Relaxed structures: RbLaSiC4N8

One point defect at a time was put into RbLaSiC4N8: Si-on-C antisite; N vacancy (2-fold site); Rb interstitial. The perfect cell has 30 atoms. Its lattice was held, and the atoms relaxed.

RbLaSiC4N8 (I-4), relaxed in r2SCAN:
{"group": "I-4", "cell": {"a": 8.52, "c": 6.865}, "sites": [["C", "8g", 0.1897, 0.724, 0.632], ["La", "2c", 0, 0.5, 0.25], ["N", "8g", 0.0958, 0.378, 0.9089], ["N", "8g", 0.1568, 0.2557, 0.3337], ["Rb", "2a", 0, 0, 0], ["Si", "2d", 0, 0.5, 0.75]]}

RbLaSiC4N8 (I-4), relaxed in PBEsol:
{"group": "I-4", "cell": {"a": 8.53, "c": 6.821}, "sites": [["C", "8g", 0.1911, 0.7238, 0.6313], ["La", "2c", 0, 0.5, 0.25], ["N", "8g", 0.0969, 0.3794, 0.9114], ["N", "8g", 0.1582, 0.2599, 0.3325], ["Rb", "2a", 0, 0, 0], ["Si", "2d", 0, 0.5, 0.75]]}

RbLaSiC4N8 (I-4), relaxed in r2SCAN+rVV10:
{"group": "I-4", "cell": {"a": 8.403, "c": 6.792}, "sites": [["C", "8g", 0.1872, 0.729, 0.6294], ["La", "2c", 0, 0.5, 0.25], ["N", "8g", 0.094, 0.3727, 0.909], ["N", "8g", 0.1455, 0.2458, 0.3381], ["Rb", "2a", 0, 0, 0], ["Si", "2d", 0, 0.5, 0.75]]}

A neutral Si-on-C antisite in RbLaSiC4N8 (I-4), 30-atom cell, relaxed in r2SCAN:
30
Lattice="0 0 -6.8648 0 8.5197 0 8.5197 0 0" pbc="T T T"
Rb 0.017 8.465 -6.388
N 5.287 0.913 -6.276
N 3.283 7.736 -6.189
C 5.855 2.017 -6.013
C 2.722 6.626 -5.943
N 6.389 3.053 -5.799
N 2.168 5.594 -5.744
Si 4.342 0.055 -5.107
La 0.096 4.147 -5.094
N 0.931 2.069 -4.542
N 7.366 6.33 -4.497
C 6.344 6.91 -4.338
N 5.243 7.483 -4.113
N 3.68 1.033 -3.922
Rb 4.485 4.469 -3.833
Si 2.154 1.547 -3.665
N 1.098 5.043 -2.769
N 7.333 3.61 -2.733
C 1.754 6.108 -2.569
C 6.885 2.452 -2.458
N 2.405 7.084 -2.428
N 6.445 1.381 -2.222
N 2.202 1.667 -1.867
Si 8.45 4.397 -1.721
La 4.417 8.469 -1.732
C 1.468 2.425 -1.264
N 5.573 6.387 -1.065
C 6.642 5.934 -0.834
N 0.713 3.192 -0.699
N 7.789 5.462 -0.581

A neutral Si-on-C antisite in RbLaSiC4N8 (I-4), 30-atom cell, relaxed in PBEsol:
30
Lattice="0 0 -6.8206 0 8.5296 0 8.5296 0 0" pbc="T T T"
N 5.299 0.902 -6.258
N 3.292 7.728 -6.166
Rb 0.015 8.451 -6.237
C 5.882 2.001 -5.988
C 2.719 6.622 -5.904
N 6.434 3.033 -5.761
N 2.152 5.592 -5.688
Si 4.348 0.048 -5.082
La 0.099 4.143 -5.058
N 0.915 2.063 -4.506
N 7.342 6.276 -4.474
C 6.331 6.886 -4.3
N 5.246 7.493 -4.066
N 3.693 1.045 -3.901
Rb 4.516 4.435 -3.889
Si 2.153 1.537 -3.634
N 1.094 5.072 -2.773
N 7.354 3.626 -2.731
C 1.757 6.14 -2.583
C 6.86 2.484 -2.45
N 2.409 7.125 -2.449
N 6.366 1.429 -2.217
N 2.222 1.657 -1.833
Si 8.468 4.414 -1.709
La 4.408 8.481 -1.726
C 1.487 2.429 -1.237
N 5.61 6.452 -1.058
C 6.669 5.967 -0.815
N 0.733 3.214 -0.682
N 7.805 5.464 -0.546

A neutral Si-on-C antisite in RbLaSiC4N8 (I-4), 30-atom cell, relaxed in r2SCAN+rVV10:
30
Lattice="0 0 -6.7921 0 8.4028 0 8.4028 0 0" pbc="T T T"
Rb 0.049 8.345 -6.4
N 5.303 0.847 -6.225
N 3.214 7.644 -6.148
C 5.8 1.989 -5.977
C 2.687 6.515 -5.91
N 6.265 3.06 -5.774
N 2.163 5.467 -5.717
Si 4.303 0.04 -5.066
La 0.094 4.078 -5.021
N 0.89 1.997 -4.444
N 7.346 6.29 -4.387
C 6.281 6.796 -4.26
N 5.137 7.298 -4.073
N 3.689 1.067 -3.902
Rb 4.364 4.332 -3.71
Si 2.139 1.487 -3.597
N 7.224 3.557 -2.691
N 1.127 5.016 -2.706
C 1.647 6.163 -2.57
N 2.176 7.22 -2.478
C 6.841 2.372 -2.434
N 6.461 1.274 -2.211
N 2.291 1.726 -1.81
Si 8.333 4.368 -1.686
La 4.379 8.328 -1.726
C 1.512 2.439 -1.213
N 5.337 6.133 -1.072
C 6.447 5.795 -0.829
N 0.703 3.161 -0.663
N 7.637 5.442 -0.575

A neutral N vacancy (2-fold site) in RbLaSiC4N8 (I-4), 30-atom cell, spin-polarized, relaxed in r2SCAN:
29
Lattice="0 0 -6.8648 0 8.5197 0 8.5197 0 0" pbc="T T T"
N 5.193 0.651 -6.224
C 5.992 1.615 -5.955
N 2.975 7.498 -6.046
N 6.776 2.485 -5.77
C 2.248 6.509 -5.795
La 0.14 4.413 -5.24
Si 4.174 8.36 -5.103
N 1.807 2.677 -4.603
N 7.138 6.297 -4.615
C 2.57 1.808 -4.351
C 6.124 6.831 -4.317
N 3.418 0.933 -4.031
N 5.031 7.375 -3.987
Rb 4.211 4.33 -3.247
N 7.611 3.392 -2.891
N 0.962 5.252 -2.864
C 6.94 2.362 -2.576
C 1.521 6.337 -2.529
N 6.29 1.407 -2.306
N 2.059 7.351 -2.239
Si 0.009 4.32 -1.788
La 4.231 8.509 -1.699
N 2.961 2.115 -1.18
N 5.467 6.357 -1.11
C 1.995 2.759 -0.951
C 6.501 5.81 -0.918
N 0.962 3.433 -0.668
N 7.605 5.243 -0.677
Rb 0.066 0.018 -0.143

A neutral N vacancy (2-fold site) in RbLaSiC4N8 (I-4), 30-atom cell, spin-polarized, relaxed in r2SCAN+rVV10:
29
Lattice="0 0 -6.7921 0 8.4028 0 8.4028 0 0" pbc="T T T"
N 5.159 0.62 -6.163
N 2.929 7.367 -5.998
C 5.865 1.656 -5.898
C 2.228 6.358 -5.754
N 6.569 2.59 -5.713
La 0.145 4.385 -5.189
Si 4.134 8.21 -5.051
N 1.626 2.5 -4.555
N 7.209 6.397 -4.544
C 2.462 1.703 -4.301
C 6.134 6.796 -4.252
N 3.388 0.909 -3.986
N 4.977 7.208 -3.943
Rb 4.216 4.174 -3.323
N 7.465 3.374 -2.87
N 1.023 5.164 -2.827
C 6.854 2.302 -2.567
C 1.479 6.302 -2.502
N 6.253 1.313 -2.309
N 1.915 7.367 -2.22
Si 0.022 4.263 -1.771
La 4.16 8.36 -1.676
N 3.03 2.16 -1.157
N 5.294 6.17 -1.069
C 2.019 2.735 -0.934
C 6.371 5.704 -0.897
N 0.939 3.334 -0.657
N 7.519 5.222 -0.676
Rb 0.042 0.064 -0.029

A neutral Rb interstitial in RbLaSiC4N8 (I-4), 30-atom cell, relaxed in r2SCAN:
{"group": "P-4", "cell": {"a": 8.52, "c": 6.865}, "sites": [["C", "4h", 0.2007, 0.2869, 0.3658], ["C", "4h", 0.2255, 0.6867, 0.1338], ["La", "2g", 0, 0.5, 0.756], ["N", "4h", 0.095, 0.6225, 0.0943], ["N", "4h", 0.1219, 0.4062, 0.4127], ["N", "4h", 0.1684, 0.7319, 0.6705], ["N", "4h", 0.2449, 0.3435, 0.8331], ["Rb", "1a", 0, 0, 0], ["Rb", "1b", 0, 0, 0.5], ["Rb", "1d", 0.5, 0.5, 0.5], ["Si", "2g", 0, 0.5, 0.2521]]}

A neutral Rb interstitial in RbLaSiC4N8 (I-4), 30-atom cell, relaxed in PBEsol:
{"group": "P-4", "cell": {"a": 8.53, "c": 6.821}, "sites": [["C", "4h", 0.2011, 0.286, 0.3681], ["C", "4h", 0.2253, 0.6884, 0.1325], ["La", "2g", 0, 0.5, 0.7535], ["N", "4h", 0.0973, 0.6201, 0.0893], ["N", "4h", 0.1204, 0.4051, 0.4133], ["N", "4h", 0.1675, 0.7296, 0.667], ["N", "4h", 0.2395, 0.341, 0.8301], ["Rb", "1a", 0, 0, 0], ["Rb", "1b", 0, 0, 0.5], ["Rb", "1d", 0.5, 0.5, 0.5], ["Si", "2g", 0, 0.5, 0.2498]]}

A neutral Rb interstitial in RbLaSiC4N8 (I-4), 30-atom cell, relaxed in r2SCAN+rVV10:
{"group": "P-4", "cell": {"a": 8.403, "c": 6.792}, "sites": [["C", "4h", 0.2026, 0.2863, 0.3686], ["C", "4h", 0.2301, 0.6842, 0.132], ["La", "2g", 0, 0.5, 0.7628], ["N", "4h", 0.0911, 0.6301, 0.1018], ["N", "4h", 0.1282, 0.4097, 0.4198], ["N", "4h", 0.1639, 0.7354, 0.6737], ["N", "4h", 0.2575, 0.3568, 0.8441], ["Rb", "1a", 0, 0, 0], ["Rb", "1b", 0, 0, 0.5], ["Rb", "1d", 0.5, 0.5, 0.5], ["Si", "2g", 0, 0.5, 0.259]]}
